Relaxed structures: AgCuAl2S4

Films of AgCuAl2S4 with (100) faces were cut to different thicknesses. Each has the bulk's composition, and bare surfaces. Indices refer to the conventional cell of the ordered crystal (I-42m). On the tetragonal axes of the simpler crystal in which Cu and Ag aren't told apart, (100) is of the type {110}. The in-plane lattice was held at the bulk's, and all atoms relaxed.

AgCuAl2S4 (I-42m), relaxed in r2SCAN+D3(BJ)-ATM:
{"group": "I-42m", "cell": {"a": 5.288, "c": 11.141}, "sites": [["Ag", "2a", 0, 0, 0], ["Al", "4d", 0, 0.5, 0.25], ["Cu", "2b", 0, 0, 0.5], ["S", "8i", 0.2329, 0.2329, 0.6347]]}

The (100) surface of AgCuAl2S4 (I-42m), 5.3 Å film, relaxed in r2SCAN:
16
Lattice="11.192 0 0 0 5.307 0 0 0 18.1256" pbc="T T F"
S 9.734 1.371 6.162
S 1.458 3.936 6.162
Cu 0 2.653 7.265
Al 8.977 0.538 7.908
Al 2.215 4.769 7.908
Ag 5.596 2.653 8.277
S 1.639 1.445 8.906
S 9.553 3.862 8.906
S 7.235 1.208 9.22
S 3.957 4.098 9.22
Ag 0 0 9.849
Al 3.381 2.115 10.217
Al 7.811 3.192 10.217
Cu 5.596 0 10.861
S 4.138 1.283 11.964
S 7.054 4.024 11.964

The (100) surface of AgCuAl2S4 (I-42m), 5.3 Å film, relaxed in PBEsol:
16
Lattice="10.9808 0 0 0 5.3021 0 0 0 18.1256" pbc="T T F"
S 9.627 1.4 6.164
S 1.354 3.902 6.164
Cu 0 2.651 7.454
Al 8.86 0.553 7.91
Al 2.121 4.749 7.91
Ag 5.49 2.651 8.404
S 1.605 1.489 8.876
S 9.376 3.813 8.876
S 7.095 1.162 9.249
S 3.886 4.14 9.249
Ag 0 0 9.722
Al 3.369 2.098 10.216
Al 7.612 3.204 10.216
Cu 5.49 0 10.671
S 4.137 1.251 11.962
S 6.844 4.051 11.962

The (100) surface of AgCuAl2S4 (I-42m), 5.3 Å film, relaxed in r2SCAN+D3(BJ)-ATM:
16
Lattice="11.1408 0 0 0 5.2884 0 0 0 18.1256" pbc="T T F"
S 9.715 1.368 6.19
S 1.426 3.92 6.19
Cu 0 2.644 7.368
Al 8.95 0.513 7.919
Al 2.191 4.776 7.919
Ag 5.57 2.644 8.22
S 1.61 1.459 8.932
S 9.531 3.829 8.932
S 7.181 1.185 9.194
S 3.96 4.103 9.194
Ag 0 0 9.906
Al 3.379 2.131 10.207
Al 7.761 3.157 10.207
Cu 5.57 0 10.758
S 4.145 1.276 11.936
S 6.996 4.013 11.936

The (100) surface of AgCuAl2S4 (I-42m), 8.0 Å film, relaxed in r2SCAN:
24
Lattice="11.192 0 0 0 5.307 0 0 0 20.7767" pbc="T T F"
S 9.716 1.333 6.228
S 1.476 3.974 6.228
Cu 0 2.653 7.317
Al 9.007 0.338 7.907
Al 2.185 4.969 7.907
Ag 5.596 2.653 8.201
S 1.455 1.51 8.945
S 9.737 3.797 8.945
S 7.202 1.174 9.119
S 3.99 4.133 9.119
Ag 0 0 10.388
Cu 5.596 0 10.388
Al 2.78 2.653 10.388
Al 8.412 2.653 10.388
S 3.99 1.174 11.658
S 7.202 4.133 11.658
S 9.737 1.51 11.832
S 1.455 3.797 11.832
Ag 5.596 2.653 12.576
Al 2.185 0.338 12.87
Al 9.007 4.969 12.87
Cu 0 2.653 13.459
S 1.476 1.333 14.548
S 9.716 3.974 14.548

The (100) surface of AgCuAl2S4 (I-42m), 8.0 Å film, relaxed in PBEsol:
24
Lattice="10.9808 0 0 0 5.3021 0 0 0 20.7767" pbc="T T F"
S 9.578 1.347 6.194
S 1.403 3.955 6.194
Cu 0 2.651 7.366
Al 8.919 0.37 7.915
Al 2.062 4.932 7.915
Ag 5.49 2.651 8.351
S 1.376 1.519 8.933
S 9.605 3.783 8.933
S 7.078 1.145 9.126
S 3.903 4.157 9.126
Ag 0 0 10.388
Cu 5.49 0 10.388
Al 2.716 2.651 10.388
Al 8.265 2.651 10.388
S 3.903 1.145 11.651
S 7.078 4.157 11.651
S 9.605 1.519 11.844
S 1.376 3.783 11.844
Ag 5.49 2.651 12.426
Al 2.062 0.37 12.862
Al 8.919 4.932 12.862
Cu 0 2.651 13.411
S 1.403 1.347 14.583
S 9.578 3.955 14.583

The (100) surface of AgCuAl2S4 (I-42m), 8.0 Å film, relaxed in r2SCAN+D3(BJ)-ATM:
24
Lattice="11.1408 0 0 0 5.2884 0 0 0 20.7767" pbc="T T F"
S 9.672 1.332 6.228
S 1.469 3.957 6.228
Cu 0 2.644 7.341
Al 8.968 0.337 7.908
Al 2.172 4.951 7.908
Ag 5.57 2.644 8.192
S 1.446 1.507 8.947
S 9.695 3.782 8.947
S 7.167 1.166 9.119
S 3.974 4.122 9.119
Ag 0 0 10.388
Cu 5.57 0 10.388
Al 2.77 2.644 10.388
Al 8.37 2.644 10.388
S 3.974 1.166 11.657
S 7.167 4.122 11.657
S 9.695 1.507 11.829
S 1.446 3.782 11.829
Ag 5.57 2.644 12.585
Al 2.172 0.337 12.869
Al 8.968 4.951 12.869
Cu 0 2.644 13.435
S 1.469 1.332 14.548
S 9.672 3.957 14.548

The (100) surface of AgCuAl2S4 (I-42m), 10.6 Å film, relaxed in r2SCAN:
32
Lattice="11.192 0 0 0 5.307 0 0 0 23.4277" pbc="T T F"
S 9.715 1.316 6.195
S 1.476 3.991 6.195
Cu 0 2.653 7.24
Al 9.015 0.368 7.905
Al 2.177 4.939 7.905
Ag 5.596 2.653 8.275
S 1.472 1.517 8.91
S 9.72 3.79 8.91
S 7.243 1.198 9.15
S 3.949 4.109 9.15
Ag 0 0 10.254
Cu 5.596 0 10.337
Al 2.78 2.576 10.414
Al 8.412 2.731 10.414
S 4.124 1.226 11.645
S 7.068 4.081 11.645
S 9.72 1.427 11.782
S 1.472 3.88 11.782
Al 8.376 0.077 13.013
Al 2.816 5.23 13.013
Cu 0 2.653 13.091
Ag 5.596 2.653 13.173
S 1.647 1.455 14.278
S 9.545 3.852 14.278
S 7.068 1.137 14.517
S 4.124 4.17 14.517
Ag 0 0 15.152
Al 3.419 2.286 15.523
Al 7.773 3.021 15.523
Cu 5.596 0 16.188
S 4.12 1.337 17.233
S 7.072 3.97 17.233

The (100) surface of AgCuAl2S4 (I-42m), 10.6 Å film, relaxed in PBEsol:
32
Lattice="10.9808 0 0 0 5.3021 0 0 0 23.4277" pbc="T T F"
S 9.584 1.327 6.172
S 1.397 3.975 6.172
Cu 0 2.651 7.316
Al 8.931 0.408 7.927
Al 2.05 4.894 7.927
Ag 5.49 2.651 8.416
S 1.418 1.541 8.892
S 9.563 3.761 8.892
S 7.114 1.168 9.167
S 3.867 4.134 9.167
Ag 0 0 10.196
Cu 5.49 0 10.337
Al 2.729 2.577 10.427
Al 8.252 2.725 10.427
S 4.093 1.242 11.661
S 6.888 4.06 11.661
S 9.584 1.409 11.767
S 1.397 3.893 11.767
Al 8.219 0.074 13.001
Al 2.762 5.228 13.001
Cu 0 2.651 13.091
Ag 5.49 2.651 13.231
S 1.623 1.483 14.26
S 9.357 3.819 14.26
S 6.908 1.11 14.536
S 4.072 4.192 14.536
Ag 0 0 15.012
Al 3.441 2.243 15.5
Al 7.54 3.059 15.5
Cu 5.49 0 16.112
S 4.094 1.324 17.256
S 6.887 3.978 17.256

The (100) surface of AgCuAl2S4 (I-42m), 10.6 Å film, relaxed in r2SCAN+D3(BJ)-ATM:
32
Lattice="11.1408 0 0 0 5.2884 0 0 0 23.4277" pbc="T T F"
S 9.675 1.314 6.201
S 1.466 3.975 6.201
Cu 0 2.644 7.279
Al 8.978 0.365 7.909
Al 2.163 4.923 7.909
Ag 5.57 2.644 8.277
S 1.46 1.515 8.917
S 9.681 3.773 8.917
S 7.209 1.189 9.154
S 3.932 4.099 9.154
Ag 0 0 10.262
Cu 5.57 0 10.34
Al 2.767 2.571 10.417
Al 8.374 2.717 10.417
S 4.108 1.224 11.644
S 7.033 4.065 11.644
S 9.678 1.42 11.784
S 1.463 3.868 11.784
Al 8.338 0.073 13.011
Al 2.803 5.215 13.011
Cu 0 2.644 13.088
Ag 5.57 2.644 13.165
S 1.638 1.455 14.273
S 9.502 3.833 14.273
S 7.03 1.129 14.511
S 4.111 4.159 14.511
Ag 0 0 15.151
Al 3.407 2.279 15.519
Al 7.734 3.009 15.519
Cu 5.57 0 16.149
S 4.104 1.331 17.227
S 7.036 3.958 17.227

The (100) surface of AgCuAl2S4 (I-42m), 13.3 Å film, relaxed in r2SCAN:
40
Lattice="11.192 0 0 0 5.307 0 0 0 26.0787" pbc="T T F"
S 9.723 1.31 6.202
S 1.469 3.997 6.202
Cu 0 2.653 7.255
Al 9.02 0.355 7.907
Al 2.172 4.952 7.907
Ag 5.596 2.653 8.246
S 1.463 1.523 8.924
S 9.729 3.784 8.924
S 7.237 1.198 9.132
S 3.955 4.109 9.132
Ag 0 0 10.278
Cu 5.596 0 10.314
Al 2.777 2.6 10.414
Al 8.415 2.707 10.414
S 4.108 1.218 11.624
S 7.084 4.089 11.624
S 9.692 1.406 11.801
S 1.5 3.901 11.801
Al 2.794 0 13.039
Al 8.398 0 13.039
Cu 0 2.653 13.039
Ag 5.596 2.653 13.039
S 1.5 1.406 14.278
S 9.692 3.901 14.278
S 7.084 1.218 14.454
S 4.108 4.089 14.454
Al 8.415 2.6 15.665
Al 2.777 2.707 15.665
Ag 0 0 15.801
Cu 5.596 0 15.765
S 3.955 1.198 16.946
S 7.237 4.109 16.946
S 9.729 1.523 17.155
S 1.463 3.784 17.155
Ag 5.596 2.653 17.833
Al 2.172 0.355 18.171
Al 9.02 4.952 18.171
Cu 0 2.653 18.824
S 1.469 1.31 19.876
S 9.723 3.997 19.876

The (100) surface of AgCuAl2S4 (I-42m), 13.3 Å film, relaxed in PBEsol:
40
Lattice="10.9808 0 0 0 5.3021 0 0 0 26.0787" pbc="T T F"
S 9.588 1.319 6.178
S 1.393 3.983 6.178
Cu 0 2.651 7.317
Al 8.936 0.391 7.93
Al 2.044 4.911 7.93
Ag 5.49 2.651 8.392
S 1.402 1.548 8.906
S 9.578 3.754 8.906
S 7.111 1.169 9.15
S 3.87 4.133 9.15
Ag 0 0 10.225
Cu 5.49 0 10.312
Al 2.718 2.601 10.427
Al 8.262 2.701 10.427
S 4.058 1.218 11.633
S 6.923 4.084 11.633
S 9.558 1.391 11.793
S 1.423 3.911 11.793
Al 2.731 0 13.039
Al 8.25 0 13.039
Cu 0 2.651 13.039
Ag 5.49 2.651 13.039
S 1.423 1.391 14.286
S 9.558 3.911 14.286
S 6.923 1.218 14.446
S 4.058 4.084 14.446
Al 8.262 2.601 15.652
Al 2.718 2.701 15.652
Cu 5.49 0 15.767
Ag 0 0 15.853
S 3.87 1.169 16.929
S 7.111 4.133 16.929
S 9.578 1.548 17.172
S 1.402 3.754 17.172
Ag 5.49 2.651 17.686
Al 2.044 0.391 18.149
Al 8.936 4.911 18.149
Cu 0 2.651 18.762
S 1.393 1.319 19.9
S 9.588 3.983 19.9

The (100) surface of AgCuAl2S4 (I-42m), 13.3 Å film, relaxed in r2SCAN+D3(BJ)-ATM:
40
Lattice="11.1408 0 0 0 5.2884 0 0 0 26.0787" pbc="T T F"
S 9.681 1.309 6.212
S 1.459 3.98 6.212
Cu 0 2.644 7.296
Al 8.983 0.352 7.915
Al 2.158 4.936 7.915
Ag 5.57 2.644 8.252
S 1.451 1.52 8.935
S 9.69 3.768 8.935
S 7.204 1.188 9.14
S 3.937 4.1 9.14
Ag 0 0 10.293
Cu 5.57 0 10.322
Al 2.765 2.593 10.42
Al 8.376 2.695 10.42
S 4.092 1.214 11.627
S 7.048 4.074 11.627
S 9.65 1.401 11.805
S 1.491 3.887 11.805
Al 2.783 0 13.039
Al 8.358 0 13.039
Cu 0 2.644 13.039
Ag 5.57 2.644 13.039
S 1.491 1.401 14.273
S 9.65 3.887 14.273
S 7.048 1.214 14.451
S 4.092 4.074 14.451
Al 8.376 2.593 15.659
Al 2.765 2.695 15.659
Ag 0 0 15.786
Cu 5.57 0 15.757
S 3.937 1.188 16.938
S 7.204 4.1 16.938
S 9.69 1.52 17.144
S 1.451 3.768 17.144
Ag 5.57 2.644 17.826
Al 2.158 0.352 18.164
Al 8.983 4.936 18.164
Cu 0 2.644 18.783
S 1.459 1.309 19.867
S 9.681 3.98 19.867
